Relaxed structures: Ni5Cu7

In Ni5Cu7, every Ni atom was replaced by Co or Pt. Each began in the structure of Ni5Cu7, and the atoms and the lattice relaxed within its symmetry.

Ni5Cu7 (Cmmm), spin-polarized, relaxed in r2SCAN (doubtful):
{"group": "Cmmm", "cell": {"a": 5.005, "b": 14.977, "c": 3.518}, "sites": [["Cu", "2b", 0, 0.5, 0], ["Cu", "4i", 0, 0.3326, 0], ["Cu", "8q", 0.2473, 0.0838, 0.5], ["Ni", "2a", 0, 0, 0], ["Ni", "4f", 0.25, 0.25, 0.5], ["Ni", "4i", 0, 0.1681, 0]]}

Ni5Cu7 (Cmmm), spin-polarized, relaxed in HSE06 (doubtful):
{"group": "Cmmm", "cell": {"a": 5.012, "b": 15.05, "c": 3.693}, "sites": [["Cu", "2b", 0, 0.5, 0], ["Cu", "4i", 0, 0.3322, 0], ["Cu", "8q", 0.2487, 0.0831, 0.5], ["Ni", "2a", 0, 0, 0], ["Ni", "4f", 0.25, 0.25, 0.5], ["Ni", "4i", 0, 0.1671, 0]]}

Ni5Cu7 (Cmmm), spin-polarized, relaxed in HSE12s (doubtful):
{"group": "Cmmm", "cell": {"a": 5.165, "b": 15.41, "c": 3.712}, "sites": [["Cu", "2b", 0, 0.5, 0], ["Cu", "4i", 0, 0.3352, 0], ["Cu", "8q", 0.2488, 0.4168, 0.5], ["Ni", "2a", 0, 0, 0], ["Ni", "4f", 0.25, 0.25, 0.5], ["Ni", "4i", 0, 0.1676, 0]]}

Co5Cu7 (Cmmm), spin-polarized, relaxed in HSE06 (doubtful):
{"group": "Cmmm", "cell": {"a": 5.24, "b": 15.52, "c": 3.594}, "sites": [["Co", "2a", 0, 0, 0], ["Co", "4f", 0.25, 0.25, 0.5], ["Co", "4i", 0, 0.1678, 0], ["Cu", "2b", 0, 0.5, 0], ["Cu", "4i", 0, 0.336, 0], ["Cu", "8q", 0.25, 0.0821, 0.5]]}

Co5Cu7 (Cmmm), spin-polarized, relaxed in HSE12s (doubtful):
{"group": "Cmmm", "cell": {"a": 5.31, "b": 16.135, "c": 3.53}, "sites": [["Co", "2a", 0, 0, 0], ["Co", "4f", 0.25, 0.25, 0.5], ["Co", "4i", 0, 0.1689, 0], ["Cu", "2b", 0, 0.5, 0], ["Cu", "4i", 0, 0.3377, 0], ["Cu", "8q", 0.2496, 0.0816, 0.5]]}

Pt5Cu7 (Cmmm), relaxed in HSE06:
{"group": "Cmmm", "cell": {"a": 5.317, "b": 15.984, "c": 3.81}, "sites": [["Cu", "2b", 0, 0.5, 0], ["Cu", "4i", 0, 0.3384, 0], ["Cu", "8q", 0.2462, 0.4192, 0.5], ["Pt", "2a", 0, 0, 0], ["Pt", "4f", 0.25, 0.25, 0.5], ["Pt", "4i", 0, 0.1654, 0]]}

Pt5Cu7 (Cmmm), relaxed in HSE12s:
{"group": "Cmmm", "cell": {"a": 5.312, "b": 15.987, "c": 3.825}, "sites": [["Cu", "2b", 0, 0.5, 0], ["Cu", "4i", 0, 0.338, 0], ["Cu", "8q", 0.2481, 0.4189, 0.5], ["Pt", "2a", 0, 0, 0], ["Pt", "4f", 0.25, 0.25, 0.5], ["Pt", "4i", 0, 0.1659, 0]]}

Pt5Cu7 (Cmmm), held on the lattice of Ni5Cu7, relaxed in PBEsol:
{"group": "Cmmm", "cell": {"a": 4.979, "b": 14.913, "c": 3.51}, "sites": [["Cu", "2b", 0, 0.5, 0], ["Cu", "4i", 0, 0.342, 0], ["Cu", "8q", 0.2359, 0.4206, 0.5], ["Pt", "2a", 0, 0, 0], ["Pt", "4f", 0.25, 0.25, 0.5], ["Pt", "4i", 0, 0.1631, 0]]}

Pt5Cu7 (Cmmm), held on the lattice of Ni5Cu7, relaxed in r2SCAN:
{"group": "Cmmm", "cell": {"a": 5.005, "b": 14.977, "c": 3.518}, "sites": [["Cu", "2b", 0, 0.5, 0], ["Cu", "4i", 0, 0.3421, 0], ["Cu", "8q", 0.2353, 0.4207, 0.5], ["Pt", "2a", 0, 0, 0], ["Pt", "4f", 0.25, 0.25, 0.5], ["Pt", "4i", 0, 0.1629, 0]]}

Pt5Cu7 (Cmmm), held on the lattice of Ni5Cu7, relaxed in HSE06:
{"group": "Cmmm", "cell": {"a": 5.012, "b": 15.051, "c": 3.693}, "sites": [["Cu", "2b", 0, 0.5, 0], ["Cu", "4i", 0, 0.3415, 0], ["Cu", "8q", 0.2411, 0.4202, 0.5], ["Pt", "2a", 0, 0, 0], ["Pt", "4f", 0.25, 0.25, 0.5], ["Pt", "4i", 0, 0.1657, 0]]}

Pt5Cu7 (Cmmm), held on the lattice of Ni5Cu7, relaxed in HSE12s:
{"group": "Cmmm", "cell": {"a": 5.123, "b": 15.362, "c": 3.684}, "sites": [["Cu", "2b", 0, 0.5, 0], ["Cu", "4i", 0, 0.3405, 0], ["Cu", "8q", 0.2418, 0.4199, 0.5], ["Pt", "2a", 0, 0, 0], ["Pt", "4f", 0.25, 0.25, 0.5], ["Pt", "4i", 0, 0.1651, 0]]}
